WMoIrCo2Cu3 (Pm)

This crystal was built from WMoIrCo5 (Amm2; itself made from WCo3 by substitution) by replacing 60% of the Co by Cu in an ordered pattern.

The geometry is from r2SCAN (VASP, 500 eV cutoff) under symmetry constraints. Values from PBEsol (VASP) and the machine-learned potential PET-OMat-S follow a separate relaxation.

Computing times, on virtual CPUs of a shared Intel Xeon server
Method | k-points | One run
r2SCAN (VASP) | 9×8×8 | not given
r2SCAN (GPAW) | 9×8×8 | 9.2 min on 8 CPUs
PBEsol (VASP) | 9×8×8 | not given
MS2 (VASP) | 9×8×8 | not given
PET-OMat-S | n/a | under 1 s on 1 CPU
One run is the wall time to compute the 8-atom cell from scratch, at fixed geometry with those k-points, plus any analysis of its bands, orbitals and charges, which differs between methods.

The properties listed below are for a state with no moment on Co. The density of states is a broadened average over interpolated bands, and can be 20% or more from the value at the Fermi level itself.

The crystal is monoclinic (Pm). Its primitive cell in POSCAR format:
WMoIrCo2Cu3
1.0
4.2664 0 0
0 2.6422 4.6496
0 -2.4993 4.5662
Cu Co Mo W Ir
3 2 1 1 1
Direct
0.5 0.6924 0.1835
0 0.8295 0.3214
0.5 0.1779 0.6665
0.5 0.1692 0.1839
0 0.3241 0.8162
0 0.3311 0.298
0.5 0.637 0.71
0 0.8388 0.8205

Formation energy (eV/atom): r2SCAN gives 0.210, PBEsol gives 0.126, PET-OMat-S gives 0.138
Volume per atom (Å³): r2SCAN gives 12.63, PBEsol gives 12.45, PET-OMat-S gives 12.90
Bulk modulus (GPa): PET-OMat-S gives 208
Density of states within 0.4 eV of E_F (states/eV per atom): r2SCAN gives 0.82, PBEsol gives 0.88

It has no band gap in r2SCAN.

At 0 K, PET-OMat-S finds no imaginary vibration in a supercell of 64 atoms. In r2SCAN it is unstable against its elements.